Computed properties of TiPtAl2 (Pmc21)

The starting structure is that of TiSi (Pnma), with half of the Ti replaced by Pt and Si replaced by Al in one ordered arrangement.

We optimised the atoms and lattice with plane-wave PBEsol in VASP, keeping the symmetry.

Computing times, on virtual CPUs of a shared server
Method | k-points | One run
PBEsol (VASP) | 8×6×7 | 1.9 min on 1 CPU
One run is the wall time to compute the 8-atom cell from scratch, at fixed geometry with those k-points, plus any analysis of its bands, orbitals and charges, which differs between methods.

A machine-learned potential finds that this structure, once disturbed, distorts and gains at least 66 meV per atom. The density of states is a broadened average over interpolated bands, and can be 20% or more from the value at the Fermi level itself.

Property | PBEsol
Formation energy (eV/atom) | −0.610
Volume per atom (Å³) | 15.08
Density of states at E_F (states/eV per atom) | 0.75

It has no band gap in PBEsol, and the states at the Fermi level are mainly Ti d.

The crystal is orthorhombic (Pmc21). Its primitive cell in POSCAR format:
TiPtAl2
1.0
4.4832 0 0
0 5.5006 0
0 0 4.8905
Al Ti Pt
4 2 2
Direct
0 0.6113 0.5972
0.5 0.8387 0.4086
0.5 0.1613 0.9086
0 0.3887 0.0972
0 0.099 0.5855
0 0.901 0.0855
0.5 0.3445 0.4087
0.5 0.6555 0.9087